Relaxed structures: Mn3Co5Ni2

The amount of Ir in Mn3Co5Ni2 was varied, by putting it in place of one Co atom (site 3 of 3) in cells of 20 and 10 atoms. In each cell the atoms and the lattice relaxed.

Ir substituting for Co (site 3 of 3) in Mn3Co5Ni2 (P4/mmm), 10% Ir, spin-polarized, not the ground state, relaxed in PBEsol:
20
Lattice="-2.4567 2.4567 0 -2.4567 -2.4567 0 2.4567 0 17.5191" pbc="T T T"
Co -2.457 0 1.644
Co 0 0 1.644
Ir -1.228 -1.228 3.489
Co -1.228 1.228 3.549
Mn -2.457 0 5.271
Mn 0 0 5.271
Ni -1.228 -1.228 7.04
Ni -1.228 1.228 7.025
Mn -2.457 0 8.805
Mn 0 0 8.805
Ni -1.228 -1.228 10.576
Ni -1.228 1.228 10.577
Mn -2.457 0 12.341
Mn 0 0 12.341
Co -1.228 -1.228 13.99
Co -1.228 1.228 13.987
Co -2.457 0 15.724
Co 0 0 15.724
Co -1.228 1.228 17.447
Co -1.228 -1.228 17.459

Ir substituting for Co (site 3 of 3) in Mn3Co5Ni2 (P4/mmm), 20% Ir, spin-polarized, not the ground state, relaxed in PBEsol (doubtful):
10
Lattice="2.5109 0 0 0 2.5109 0 0 0 17.2988" pbc="T T T"
Co 0 0 1.54
Ir 1.255 1.255 3.446
Mn 0 0 5.251
Ni 1.255 1.255 6.989
Mn 0 0 8.741
Ni 1.255 1.255 10.479
Mn 0 0 12.204
Co 1.255 1.255 13.814
Co 0 0 15.503
Co 1.255 1.255 17.176
